Relaxed structures: Ti5WRu4

Films of Ti5WRu4 were cut with (110) or (101) faces. Each has the bulk's composition, and bare surfaces. Indices refer to the conventional cell of the ordered crystal (P4/mmm). On the cubic axes of the simpler crystal in which Ru and W aren't told apart, (110) is of the type {110} and (101) is of the type {510}. The in-plane lattice was held at the bulk's, and all atoms relaxed.

The (110) surface of Ti5WRu4 (P4/mmm), 8.6 Å film, relaxed in r2SCAN:
40
Lattice="15.6028 0 0 0 4.3442 0 0 0 19.474" pbc="T T F"
W 7.801 0 6.478
Ti 0 2.172 6.492
Ti 3.099 2.172 6.493
Ti 6.155 2.172 6.517
Ti 9.448 2.172 6.517
Ti 12.504 2.172 6.493
Ru 1.55 0 6.632
Ru 4.669 0 6.605
Ru 10.934 0 6.605
Ru 14.053 0 6.632
Ti 0 0 8.628
Ti 3.069 0 8.631
Ti 6.163 0 8.644
Ti 9.44 0 8.644
Ti 12.533 0 8.631
W 7.801 2.172 8.631
Ru 1.539 2.172 8.658
Ru 4.607 2.172 8.652
Ru 10.996 2.172 8.652
Ru 14.064 2.172 8.658
Ru 1.539 0 10.816
Ru 4.607 0 10.822
W 7.801 0 10.843
Ru 10.996 0 10.822
Ru 14.064 0 10.816
Ti 0 2.172 10.846
Ti 3.069 2.172 10.843
Ti 6.163 2.172 10.83
Ti 9.44 2.172 10.83
Ti 12.533 2.172 10.843
Ru 1.55 2.172 12.842
Ru 14.053 2.172 12.842
Ru 4.669 2.172 12.869
Ru 10.934 2.172 12.869
Ti 0 0 12.982
Ti 3.099 0 12.981
Ti 6.155 0 12.957
Ti 9.448 0 12.957
Ti 12.504 0 12.981
W 7.801 2.172 12.996

The (110) surface of Ti5WRu4 (P4/mmm), 8.6 Å film, relaxed in PBEsol:
40
Lattice="15.4848 0 0 0 4.3158 0 0 0 19.474" pbc="T T F"
W 7.742 0 6.519
Ti 0 2.158 6.507
Ti 3.069 2.158 6.508
Ti 6.106 2.158 6.529
Ti 9.379 2.158 6.529
Ti 12.415 2.158 6.508
Ru 1.539 0 6.65
Ru 4.636 0 6.63
Ru 10.849 0 6.63
Ru 13.945 0 6.65
Ti 0 0 8.635
Ti 3.047 0 8.639
Ti 12.438 0 8.639
W 7.742 2.158 8.633
Ti 6.119 0 8.653
Ti 9.366 0 8.653
Ru 1.529 2.158 8.663
Ru 4.577 2.158 8.658
Ru 10.908 2.158 8.658
Ru 13.956 2.158 8.663
Ru 1.529 0 10.811
Ru 4.577 0 10.816
W 7.742 0 10.841
Ru 10.908 0 10.816
Ru 13.956 0 10.811
Ti 0 2.158 10.839
Ti 3.047 2.158 10.835
Ti 6.119 2.158 10.821
Ti 9.366 2.158 10.821
Ti 12.438 2.158 10.835
Ru 1.539 2.158 12.824
Ru 4.636 2.158 12.844
Ru 10.849 2.158 12.844
Ru 13.945 2.158 12.824
Ti 6.106 0 12.945
Ti 9.379 0 12.945
Ti 0 0 12.967
Ti 3.069 0 12.966
Ti 12.415 0 12.966
W 7.742 2.158 12.955

The (101) surface of Ti5WRu4 (P4/mmm), 9.0 Å film, relaxed in r2SCAN:
30
Lattice="15.9023 0 0 0 3.0718 0 0 0 21.3944" pbc="T T F"
Ti 9.116 0 6.599
Ru 1.123 1.536 6.691
Ti 12.204 0 7.29
Ru 4.315 1.536 7.268
Ti 15.379 0 7.633
W 7.305 1.536 7.612
Ti 2.489 0 8.182
Ru 10.455 1.536 8.269
Ti 5.453 0 8.847
Ru 13.456 1.536 8.857
Ti 8.638 0 9.534
Ru 0.589 1.536 9.492
Ru 3.636 1.536 10.112
Ti 11.667 0 10.196
Ti 14.713 0 10.697
W 6.762 1.536 10.697
Ti 1.856 0 11.198
Ru 9.888 1.536 11.282
Ti 4.886 0 11.86
Ru 12.935 1.536 11.903
Ti 8.071 0 12.548
Ru 0.068 1.536 12.537
Ru 3.069 1.536 13.125
Ti 11.035 0 13.213
Ti 14.047 0 13.762
W 6.219 1.536 13.783
Ti 1.32 0 14.105
Ru 9.209 1.536 14.127
Ru 12.401 1.536 14.704
Ti 4.408 0 14.796

The (101) surface of Ti5WRu4 (P4/mmm), 9.0 Å film, relaxed in PBEsol:
30
Lattice="15.7827 0 0 0 3.0517 0 0 0 21.3944" pbc="T T F"
Ti 9.056 0 6.622
Ru 1.138 1.526 6.718
Ti 12.117 0 7.303
Ru 4.295 1.526 7.292
W 7.246 1.526 7.64
Ti 15.258 0 7.65
Ti 2.471 0 8.205
Ru 10.371 1.526 8.289
Ti 5.415 0 8.87
Ru 13.361 1.526 8.873
Ti 8.58 0 9.537
Ru 0.588 1.526 9.493
Ru 3.614 1.526 10.117
Ti 11.587 0 10.192
Ti 14.602 0 10.697
W 6.711 1.526 10.697
Ti 1.835 0 11.202
Ru 9.808 1.526 11.278
Ti 4.842 0 11.857
Ru 12.834 1.526 11.901
Ti 8.007 0 12.525
Ru 0.061 1.526 12.521
Ru 3.051 1.526 13.106
Ti 10.951 0 13.189
Ti 13.946 0 13.744
W 6.176 1.526 13.754
Ti 1.305 0 14.091
Ru 9.127 1.526 14.102
Ru 12.284 1.526 14.676
Ti 4.367 0 14.772
